SnSi5 (Imm2)

SnSi5 was derived from GeSi5 (Imm2; itself made from Si by substitution) by replacing Ge by Sn.

Method
The geometry is from PBE (VASP, 520 eV cutoff) under symmetry constraints. Values from the machine-learned potential MACE-MPA-0 follow a separate relaxation.

Computing times, on virtual CPUs of a shared server
Method | k-points | One run
PBE (VASP) | 9×9×9 | 4 min on 1 CPU
MACE-MPA-0 | n/a | under 1 s on 1 CPU
One run is the wall time to compute the 6-atom cell from scratch, at fixed geometry with those k-points, plus any analysis of its bands, orbitals and charges, which differs between methods.

In PBE, the conduction edge lies off the points of symmetry and was only roughly located, which at times puts the electron mass 10% or more off.

Structure
The crystal is orthorhombic (Imm2). Its primitive cell in extended XYZ format, in Å:
6
Lattice="3.9911 0 0 0 0 -5.672 -1.9955 5.991 2.836" pbc="T T T"
Si 0 2.138 -1.323
Si 1.996 2.028 0.002
Si 1.996 0 -4.452
Si 1.996 3.853 1.513
Si 0 3.963 -2.834
Sn 0 0 -2.832

Properties
Property | Method and value
Band gap (eV) | PBE gives 0.34
Formation energy (eV/atom) | PBE gives 0.075, MACE-MPA-0 gives 0.069
Volume per atom (Å³) | PBE gives 22.60, MACE-MPA-0 gives 22.76
Bulk modulus (GPa) | MACE-MPA-0 gives 80
Harmonic-mean electron mass (m_e) | PBE gives 0.271
Harmonic-mean hole mass (m_e) | PBE gives 0.19

In PBE the gap is indirect; the valence edge is mainly Si p and Sn p; the conduction edge is mainly Si s and Si p.

Stability
At 0 K, MACE-MPA-0 finds no imaginary vibration in a supercell of 48 atoms. In PBE it is unstable against its elements.